Computed properties of CoRhNi10 (I4/mmm)

CoRhNi10 was built from RhNi5 (P4/mmm) by replacing 50% of the Rh by Co in an ordered pattern.

How was it computed?
VASP relaxed the cell in PBEsol, with PBE PAW potentials (Co, Ni, Rh_pv), a 450 eV cutoff, Gaussian smearing of 0.1 eV. That geometry also served for the hybrid HSE06 (our DFT code).

Computing times, on virtual CPUs of a shared AMD EPYC server
Method | k-points | One run
PBEsol (VASP) | 9×9×9 | not given
r2SCAN (our DFT code) | 9×9×9 | 71 s on 2 CPUs
HSE06 (our DFT code) | 9×9×9 | 2.8 min on 16 CPUs
PBEsol+DMFT (w2dynamics) | 10×10×10 | not given
One run is the wall time to compute the 12-atom cell from scratch, at fixed geometry with those k-points, plus any analysis of its bands, orbitals and charges, which differs between methods. DMFT's k-points and times are for primitive cells, which can have fewer atoms, and one run covers its bands and all the iterations of its loop.

The anisotropy is the energy with the spins across an axis, as a mean over such directions, less that with them along it. Here that axis is the crystal's main axis of symmetry. It is the spin-orbit part alone, with no dipolar or shape energy, for a perfectly ordered crystal at 0 K, from the magnetic force theorem on a finer k-mesh than the one listed (in the first method, 18×18×18). In tests on 17 metals, PBEsol gave the measured sign for 16, but came within a factor of two for only 10. HSE06 tends to make a metal's bands too wide and its moments too large, so a GGA is often nearer to measurement. The spins were started parallel, and another order may lie lower.

What does the calculation predict?
Property | PBEsol | HSE06
Formation energy (eV/atom) | 0.013 | n/a
Spin moment per atom (μB) | 0.74 | 0.92
Volume per atom (Å³) | 10.70 | n/a
Magnetocrystalline anisotropy (positive for an easy axis), in meV/atom | 0.049 | n/a

It has no band gap in PBEsol, and the states at the Fermi level are mainly Ni d. It has none in HSE06 either. Dynamical mean-field theory (PBEsol+DMFT in w2dynamics; U = 7.3 eV and J = 0.88 eV on Co d; U = 8.5 eV and J = 0.93 eV on Ni d; U = 4.5 eV and J = 0.67 eV on Rh d) describes the paramagnet at 600 K. Such results depend on U and J. The paramagnet is a metal whose quasiparticles are damped, so its mass enhancement is rough. It has a mass enhancement of 2.2 and unscreened d moments of up to 1.1 μB.

What is known of its stability?
At 0 K, PBEsol in our DFT code finds no imaginary vibration at the zone centre. Its PBEsol energy of mixing from RhNi5 and CoNi5 in the P4/mmm structure is −6 meV/atom.

Where are the atoms?
The crystal is tetragonal (I4/mmm). Its primitive cell in extended XYZ format, in Å:
12
Lattice="-2.4715 2.4715 0 -2.4715 -2.4715 0 2.4715 0 10.507" pbc="T T T"
Ni 0 0 0
Ni -2.471 0 0
Ni 0 0 3.439
Ni -2.471 0 3.439
Ni 0 0 7.068
Ni -2.471 0 7.068
Ni -1.236 -1.236 1.709
Ni -1.236 1.236 1.705
Ni -1.236 -1.236 8.798
Ni -1.236 1.236 8.802
Co -1.236 -1.236 5.254
Rh -1.236 1.236 5.254